Crystal record: TlAg2BiCl6 (R-3)

This crystal was built from TlCu2BiCl6 (R-3) by replacing Cu by Ag.

Method
The geometry is from r2SCAN (VASP, 520 eV cutoff) under symmetry constraints. Single-point runs followed with the hybrid DD-r2SCANH (VASP). Values from the hybrid HSE06 (VASP) and PBEsol (GPAW) follow a separate relaxation.

Computing times, on virtual CPUs of a shared Intel Xeon server
Method | k-points | One run
r2SCAN (VASP) | 4×4×4 | not given
r2SCAN (GPAW) | 4×4×4 | 9.6 min on 8 CPUs
PBEsol (GPAW) | 4×4×4 | 2.5 min on 2 CPUs
MS-PBEl (VASP) | 4×4×4 | not given
HSE06 (VASP) | 3×3×3 | not given
DD-r2SCANH (VASP) | 3×3×3 | not given
One run is the wall time to compute the 10-atom cell from scratch, at fixed geometry with those k-points, plus any analysis of its bands, orbitals and charges, which differs between methods. One run of DD-r2SCANH (VASP) leaves out the run for its permittivity. Semilocal runs correct the energies, forces and stresses of HSE06 (VASP) for a coarse k-mesh, and a single run's time leaves them out.

An atom moved by 1.4 Å as the cell relaxed, so its bonds may not be those that it was built with. Spin-orbit coupling is left out of the properties listed below, though the crystal holds Bi and Tl. DD-r2SCANH is a dielectric-dependent global hybrid on r2SCAN, whose share of exact exchange is 1/ε∞. By the cell's electronic permittivity in PBEsol, 1/ε∞ is 25.8%. The HSE06 k-mesh is coarse, which can put its gap about 0.05 eV off.

Structure
The crystal is trigonal (R-3). Its primitive cell in extended XYZ format, in Å:
10
Lattice="3.4692 2.003 7.4887 -3.4692 2.003 7.4887 0 -4.0059 7.4887" pbc="T T T"
Cl -1.156 1.955 9.721
Cl 1.156 -1.955 12.745
Cl 2.271 0.024 9.721
Cl -2.271 -0.024 12.745
Cl -1.115 -1.979 9.721
Cl 1.115 1.979 12.745
Ag 0 0 18.605
Ag 0 0 3.861
Tl 0 0 0
Bi 0 0 11.233

Bi has 6 Cl at 2.73 Å.

Properties
Property | r2SCAN | HSE06 | PBEsol | DD-r2SCANH
Band gap (eV) | 3.36 | 4.08 | 2.71 | 4.97
Formation energy (eV/atom) | −0.945 | −0.876 | −0.789 | n/a
Volume per atom (Å³) | 31.22 | 32.48 | 29.90 | n/a
Harmonic-mean electron mass (m_e) | 0.689 | n/a | 0.604 | n/a

In r2SCAN the valence edge is mainly Ag d and Cl p. The machine-learned potential SevenNet-0 has no result, as it relaxes the crystal to another structure.